Crystal record: Zr2Mo2Si3Ge (Pm)

Zr2Mo2Si3Ge was built from Ti2Ta2Si3Ge (Pm; itself made from TiSi by substitution) by replacing Ti by Zr, then replacing Ta by Mo.

Method
PBE: plane-wave DFT (VASP), gave the structure
r2SCAN+SOC: meta-GGA DFT (our DFT code), at the PBE geometry

Computing times, on virtual CPUs of a shared Intel Xeon (Granite Rapids) server
Method | k-points | One run
PBE (VASP) | 8×11×5 | not given
r2SCAN+SOC (our DFT code) | 8×11×5 | 6.1 min on 6 CPUs
One run is the wall time to compute the 8-atom cell from scratch, at fixed geometry with those k-points, plus any analysis of its bands, orbitals and charges, which differs between methods.

The cell's proportions changed by 32% as it relaxed. The density of states is a broadened average over interpolated bands, and can be 20% or more from the value at the Fermi level itself.

Structure
The crystal is monoclinic (Pm). Its primitive cell in fractional coordinates:
a, b, c = 5.469, 3.16, 7.871 Å; α, β, γ = 90°, 90.1°, 90°
Si 0.3243 0 0.2721
Si 0.9022 0.5 0.2731
Si 0.8306 0.5 0.7269
Zr 0.5367 0.5 0.0273
Zr 0.0322 0 0.9805
Ge 0.4 0 0.7306
Mo 0.0298 0 0.5164
Mo 0.5383 0.5 0.4732

Properties
Property | PBE | r2SCAN+SOC
Formation energy (eV/atom) | −0.312 | n/a
Volume per atom (Å³) | 17.00 | n/a
Density of states at E_F (states/eV per atom) | 0.76 | 0.66

It has no band gap in PBE, and the states at the Fermi level are mainly Mo d and Zr d. The machine-learned potential PET-MAD-S 1.6 has no result, as it relaxes the crystal to another structure.